Crystal record: SrNbPS6 (P312)

This crystal was modelled from SrNbSbS6 (P312; itself made from PbSb2O6 by substitution) by replacing Sb by P.

The geometry is from LDA (VASP, 450 eV cutoff) under symmetry constraints. Single-point runs followed with r2SCAN (our DFT code). Values from the machine-learned potential SevenNet-0 follow a separate relaxation.

Computing times, on virtual CPUs of a shared Intel Xeon (Granite Rapids) server
Method | k-points | One run
LDA (VASP) | 6×6×6 | not given
r2SCAN (our DFT code) | 6×6×6 | 45 s on 1 CPU
SevenNet-0 | n/a | under 1 s on 1 CPU
One run is the wall time to compute the 9-atom cell from scratch, at fixed geometry with those k-points, plus any analysis of its bands, orbitals and charges, which differs between methods.

The density of states is a broadened average over interpolated bands, and can be 20% or more from the value at the Fermi level itself. The orbitals' densities at the program's own Fermi level add up to more than the LDA density of states. Two such values in three are over 10% too low, and some by half. The formation energy's elemental references include orthorhombic P and the S8 molecule.

The crystal is trigonal (P312). Its primitive cell in POSCAR format:
SrNbPS6
1.0
0 5.3137 3.0679
0 -5.3137 3.0679
6.0985 0 0
S Sr Nb P
6 1 1 1
Direct
0.7322 0.0442 0.7181
0.9558 0.6879 0.7181
0.3121 0.2678 0.7181
0.7322 0.6879 0.2819
0.3121 0.0442 0.2819
0.9558 0.2678 0.2819
0.3333 0.6667 0
0.6667 0.3333 0.5
0 0 0.5

Property | Method and value
Formation energy (eV/atom) | LDA gives −0.898, SevenNet-0 gives −0.763
Volume per atom (Å³) | LDA gives 22.09, SevenNet-0 gives 24.17
Density of states at E_F (states/eV per atom) | LDA gives 0.15, r2SCAN gives 0.07

It has no band gap in LDA, and the states at the Fermi level are mainly S p.

At 0 K, SevenNet-0 finds it unstable, with imaginary vibration at the zone centre (down to 162i cm⁻¹).